Crystal record: Nd2Co3Sb4 (Ibam)

The starting structure is that of Ba2Cu3P4 (Ibam), with Ba replaced by Nd, Cu replaced by Co, and P replaced by Sb.

Method
VASP relaxed the atoms and the lattice in PBE, with PBE PAW potentials (Co, Sb, Nd_3), a 520 eV cutoff, Gaussian smearing of 0.1 eV and 5×5×5 k-points along the computed cell's own vectors. The spins are collinear and spin–orbit coupling is left out, so no moment has an orbital part. An atom's moment is the part within a sphere round it, so the atoms' moments needn't add up to the cell's. In a test, such moments on V to Ni lay typically 0.2 to 0.4 μB from measured ordered moments. In a test, a search of spin orders like the one below ended with antiparallel spins for three in four known antiferromagnets, and with parallel ones for seven in eight ferromagnets.

Computing times, on virtual CPUs of a shared server
Method | k-points | Work | Runs | Total CPU time
PBE (VASP) | 5×5×5 | 1 cell of 18 atoms, relaxed | 5 | 6.1 h
A total includes any relaxation, mostly from another method's geometry, and further runs for band edges, spin states, other properties or references, whose cells and meshes can differ.

The 4f electrons of Nd are frozen in the core, as in Nd³⁺, so no computed moment includes theirs. By Hund's rules the free ion has 3.27 μB, from spin and orbit together, and a crystal's field can lower that. The PBE formation energy is against the pure elements, each relaxed by the same method, and has no fitted corrections. In a test on known compounds, such values lay typically 0.05 eV per atom from measured enthalpies, and over 0.18 in one case of ten. It doesn't show whether the crystal is stable against other compounds.

Results
Property | Method and value
Net spin moment of the 18-atom cell, without the 4f electrons of Nd | PBE gives 4.40 μB
Formation energy | PBE gives −0.540 eV/atom
Volume | PBE gives 21.56 Å³ per atom

In PBE the state given has parallel spins, and no gap or one of under 0.1 eV. Its spins started with sizes of 2.5 μB on Co. The crystal was first relaxed from a start with parallel spins, and two other patterns of signs were then tried at that geometry. The first state is the one given. The nearest other had antiparallel spins that don't cancel, with a net moment of 1.98 μB for this cell, and lay 7 meV per atom of Co above it. So small a difference leaves the true order open. The relaxation kept the symmetry of the atoms and their starting spins. Any distortions of under 0.02 Å were then averaged out.

Structure
The crystal is orthorhombic (Ibam). Its 18-atom cell in extended XYZ format, in Å:
18
Lattice="-5.3046 6.0639 3.0165 5.3046 -6.0639 3.0165 5.3046 6.0639 -3.0165" pbc="T T T"
Co 5.305 0 1.508
Co 0 6.064 1.508
Co 5.305 3.07 -1.508
Co 0 2.994 1.508
Co 5.305 3.07 1.508
Co 0 2.994 4.525
Sb -1.261 4.531 3.017
Sb 6.566 1.533 0
Sb 4.043 1.533 3.017
Sb 1.261 4.531 0
Sb 1.033 1.297 3.017
Sb 4.272 4.767 0
Sb 4.272 -4.767 3.017
Sb 1.033 10.831 0
Nd 2.742 1.598 0
Nd 2.562 4.465 3.017
Nd 2.742 -1.598 3.017
Nd 2.562 7.662 0

Spin moments in μB, without the 4f electrons of Nd, in the same order of atoms:
PBE: 0.84 0.84 0.69 0.69 0.69 0.69 0.00 0.00 0.00 0.00 0.00 0.00 0.00 0.00 0.01 0.01 0.01 0.01